In4NPAs2 (P-42m)

The starting structure is that of InAs (F-43m), with 1/4 of the As replaced by P and 1/4 of the As replaced by N in one ordered arrangement.

Quantum ESPRESSO relaxed the cell in PBEsol, with GBRV 1.5 ultrasoft PBEsol pseudopotentials, cutoffs of 50 Ry for the orbitals and 400 Ry for the density, and Gaussian smearing of 0.1 eV. A copy was also relaxed with the machine-learned potential PET-MAD-S 1.6.

Computing times, on virtual CPUs of a shared server
Method | k-points | One run
PBEsol (Quantum ESPRESSO) | 6×6×6 | 88 s on 6 CPUs
r2SCAN (VASP) | 6×6×6 | not given
PET-MAD-S 1.6 | n/a | under 1 s on 1 CPU
One run is the wall time to compute the 8-atom cell from scratch, at fixed geometry with those k-points, plus any analysis of its bands, orbitals and charges, which differs between methods.

The density of states is a broadened average over interpolated bands, and can be 20% or more from the value at the Fermi level itself. The orbitals' densities at the program's own Fermi level add up to more than the PBEsol density of states. Two such values in three are over 10% too low, and some by half. The formation energy's elemental references include orthorhombic P.

The crystal is tetragonal (P-42m). Its primitive cell in JSON:
{"lattice_angstrom": [[5.7429, 0.0, 0.0], [0.0, 5.7429, 0.0], [0.0, 0.0, 5.766]], "species": ["N", "P", "As", "As", "In", "In", "In", "In"], "fractional": [[0.0, 0.0, 0.0], [0.5, 0.5, 0.0], [0.0, 0.5, 0.5], [0.5, 0.0, 0.5], [0.2277, 0.2277, 0.7804], [0.7723, 0.7723, 0.7804], [0.2277, 0.7723, 0.2196], [0.7723, 0.2277, 0.2196]]}

At 0 K, PET-MAD-S 1.6 finds no imaginary vibration in a supercell of 64 atoms.

Method | Formation energy (eV/atom) | Volume per atom (Å³) | Bulk modulus (GPa) | Density of states at E_F (states/eV per atom)
PBEsol | −0.039 | 23.77 | n/a | 0.07
PET-MAD-S 1.6 | −0.197 | 23.97 | 72 | n/a

It has no band gap in PBEsol.